Relaxed structures: PdPtCl4

In a sheet of PdPtCl4, a fraction x of the Cl atoms was replaced by Br. Every composition used one cell of 12 atoms with 8 of these sites, and the atoms and the in-plane lattice relaxed.

A sheet of PdPtCl4, relaxed in PBEsol:
12
Lattice="6.2412 0 0 0 8.3985 0 0 0 18.0302" pbc="T T F"
Cl 4.113 0.453 6.539
Cl 0.993 7.946 6.539
Pd 5.961 1.004 7.764
Pd 2.84 7.395 7.764
Cl 4.766 2.582 8.94
Cl 1.645 5.817 8.94
Cl 1.498 1.721 9.029
Cl 4.619 6.677 9.029
Pt 0.278 3.228 10.272
Pt 3.399 5.17 10.272
Cl 2.108 3.762 11.522
Cl 5.228 4.636 11.522

A sheet of PdPtBrCl3, relaxed in PBEsol:
12
Lattice="6.3566 -0.0179 0 -0.0258 8.3252 0 0 0 18.4184" pbc="T T F"
Br 4.18 0.617 6.649
Cl 0.975 7.976 6.708
Pd 2.839 7.309 7.846
Pd 6.098 0.98 8.062
Cl 1.679 5.619 8.934
Cl 4.658 6.483 8.973
Cl 4.866 2.392 9.389
Cl 1.48 1.511 9.497
Pt 3.42 5.143 10.367
Pt 0.301 3.18 10.592
Cl 2.151 3.841 11.746
Br 5.338 4.794 11.776

A sheet of PdPtBr2Cl2, relaxed in PBEsol:
12
Lattice="6.4272 0.0356 0 0.0475 8.1882 0 0 0 18.5046" pbc="T T F"
Cl 4.259 0.224 6.676
Br 1.11 7.46 6.688
Pd 6.113 0.999 7.768
Pd 3.023 7.239 8.157
Cl 1.481 1.912 8.84
Br 4.844 2.803 8.817
Cl 1.786 5.966 9.612
Br 4.826 6.902 9.752
Pt 0.258 3.121 10.355
Pt 3.557 5.069 10.748
Br 2.192 3.352 11.788
Cl 5.4 4.294 11.857

A sheet of Pd2Pt2Br7Cl, relaxed in PBEsol:
12
Lattice="6.5228 -0.0189 0 -0.0257 8.417 0 0 0 18.634" pbc="T T F"
Br 0.91 7.932 6.64
Br 4.216 0.634 6.679
Pd 2.895 7.426 7.946
Pd 6.198 1.019 8.025
Br 1.695 5.692 9.17
Cl 5.077 2.584 9.313
Br 4.803 6.755 9.282
Br 1.586 1.549 9.429
Pt 3.554 5.168 10.638
Pt 0.306 3.201 10.686
Br 2.239 3.691 12.033
Br 5.505 4.738 11.992

A sheet of PdPtBr4, relaxed in PBEsol:
12
Lattice="6.5328 0 0 0 8.4397 0 0 0 18.6771" pbc="T T F"
Br 4.219 0.568 6.652
Br 0.953 7.872 6.652
Pd 6.196 1.004 7.987
Pd 2.93 7.435 7.987
Br 4.995 2.703 9.257
Br 1.729 5.737 9.257
Br 1.555 1.583 9.395
Br 4.821 6.857 9.395
Pt 0.334 3.238 10.703
Pt 3.601 5.202 10.703
Br 2.299 3.663 12.051
Br 5.565 4.776 12.051
